Relaxed structures: Ge2Si2C

Biaxial strain was applied to Ge2Si2C in the (0001) plane. Positive strain is tensile. The atoms and the rest of the lattice relaxed, so that the only stress is the imposed one.

Ge2Si2C (R3m), -1% biaxial strain in the (0001) plane, relaxed in PBEsol (Quantum ESPRESSO):
{"group": "R3m", "cell": {"a": 3.561, "c": 45.493}, "sites": [["C", "3a", 0, 0, 0.0929], ["C", "3a", 0, 0, 0.6547], ["Ge", "3a", 0, 0, 0.4392], ["Ge", "3a", 0, 0, 0.493], ["Ge", "3a", 0, 0, 0.8503], ["Ge", "3a", 0, 0, 0.9034], ["Si", "3a", 0, 0, 0.0512], ["Si", "3a", 0, 0, 0.2586], ["Si", "3a", 0, 0, 0.31], ["Si", "3a", 0, 0, 0.6966]]}

Ge2Si2C (R3m), -2% biaxial strain in the (0001) plane, relaxed in PBEsol (Quantum ESPRESSO):
{"group": "R3m", "cell": {"a": 3.525, "c": 45.804}, "sites": [["C", "3a", 0, 0, 0.3453], ["C", "3a", 0, 0, 0.9072], ["Ge", "3a", 0, 0, 0.0968], ["Ge", "3a", 0, 0, 0.1495], ["Ge", "3a", 0, 0, 0.5074], ["Ge", "3a", 0, 0, 0.5607], ["Si", "3a", 0, 0, 0.3036], ["Si", "3a", 0, 0, 0.69], ["Si", "3a", 0, 0, 0.741], ["Si", "3a", 0, 0, 0.9486]]}

Ge2Si2C (R3m), -3% biaxial strain in the (0001) plane, relaxed in PBEsol (Quantum ESPRESSO):
{"group": "R3m", "cell": {"a": 3.489, "c": 46.157}, "sites": [["C", "3a", 0, 0, 0.0927], ["C", "3a", 0, 0, 0.6549], ["Ge", "3a", 0, 0, 0.4391], ["Ge", "3a", 0, 0, 0.4921], ["Ge", "3a", 0, 0, 0.8508], ["Ge", "3a", 0, 0, 0.9031], ["Si", "3a", 0, 0, 0.0516], ["Si", "3a", 0, 0, 0.2595], ["Si", "3a", 0, 0, 0.3101], ["Si", "3a", 0, 0, 0.6962]]}

Ge2Si2C (R3m), -3% biaxial strain in the (0001) plane, other dimensions held, relaxed in PBEsol (Quantum ESPRESSO):
{"group": "R3m", "cell": {"a": 3.489, "c": 45.276}, "sites": [["C", "3a", 0, 0, 0.0931], ["C", "3a", 0, 0, 0.6545], ["Ge", "3a", 0, 0, 0.4393], ["Ge", "3a", 0, 0, 0.4925], ["Ge", "3a", 0, 0, 0.8506], ["Ge", "3a", 0, 0, 0.9031], ["Si", "3a", 0, 0, 0.0515], ["Si", "3a", 0, 0, 0.2591], ["Si", "3a", 0, 0, 0.3101], ["Si", "3a", 0, 0, 0.6963]]}
